Relaxed structures: TaW2MoS8

In TaW2MoS8, one Mo atom in 4 was replaced by V or Fe. All runs used one cell of 48 atoms, in which the atoms and the lattice relaxed.

TaW2MoS8 (Pmm2), relaxed in PBE+D3(BJ):
{"group": "Pmm2", "cell": {"a": 3.193, "b": 11.994, "c": 5.537}, "sites": [["Mo", "1c", 0.5, 0, 0.8325], ["S", "2g", 0, 0.1295, 0.6665], ["S", "2g", 0, 0.3697, 0.3292], ["S", "2h", 0.5, 0.1294, 0.1669], ["S", "2h", 0.5, 0.3676, 0.8369], ["Ta", "1b", 0, 0.5, 0.6694], ["W", "1a", 0, 0, 0.3345], ["W", "1d", 0.5, 0.5, 0.1645]]}

V substituting for Mo in TaW2MoS8 (Pmm2), 1 in 4, relaxed in PBE+D3(BJ):
{"group": "Amm2", "cell": {"a": 11.948, "b": 12.78, "c": 11.075}, "sites": [["Mo", "2a", 0, 0, 0.2086], ["Mo", "4d", 0, 0.2498, 0.2086], ["S", "4c", 0.127, 0, 0.5449], ["S", "4c", 0.1294, 0, 0.0413], ["S", "4c", 0.3671, 0, 0.7066], ["S", "4c", 0.3671, 0, 0.2065], ["S", "8f", 0.127, 0.1223, 0.7899], ["S", "8f", 0.1296, 0.2498, 0.5413], ["S", "8f", 0.1297, 0.125, 0.2918], ["S", "8f", 0.367, 0.2499, 0.7067], ["S", "8f", 0.3692, 0.1251, 0.9605], ["S", "8f", 0.3693, 0.125, 0.4605], ["Ta", "4e", 0.5, 0.1249, 0.7903], ["Ta", "4e", 0.5, 0.125, 0.2902], ["V", "2a", 0, 0, 0.7087], ["W", "2b", 0.5, 0, 0.0427], ["W", "2b", 0.5, 0, 0.543], ["W", "4d", 0, 0.1251, 0.4576], ["W", "4d", 0, 0.1253, 0.9579], ["W", "4e", 0.5, 0.25, 0.0429]]}

Fe substituting for Mo in TaW2MoS8 (Pmm2), 1 in 4, spin-polarized, relaxed in PBE+D3(BJ):
{"group": "Amm2", "cell": {"a": 11.933, "b": 12.772, "c": 11.043}, "sites": [["Fe", "2a", 0, 0, 0.7114], ["Mo", "2a", 0, 0, 0.2087], ["Mo", "4d", 0, 0.247, 0.2076], ["S", "4c", 0.1241, 0, 0.5503], ["S", "4c", 0.1305, 0, 0.0402], ["S", "4c", 0.367, 0, 0.2067], ["S", "4c", 0.3672, 0, 0.707], ["S", "8f", 0.1247, 0.1208, 0.7869], ["S", "8f", 0.1312, 0.2495, 0.0405], ["S", "8f", 0.1314, 0.1241, 0.2925], ["S", "8f", 0.3668, 0.2499, 0.2069], ["S", "8f", 0.3688, 0.1249, 0.4608], ["S", "8f", 0.3689, 0.1251, 0.9606], ["Ta", "4e", 0.5, 0.1249, 0.2908], ["Ta", "4e", 0.5, 0.1251, 0.7906], ["W", "2b", 0.5, 0, 0.0426], ["W", "2b", 0.5, 0, 0.5431], ["W", "4d", 0, 0.1256, 0.9576], ["W", "4d", 0, 0.1265, 0.4572], ["W", "4e", 0.5, 0.2499, 0.5429]]}
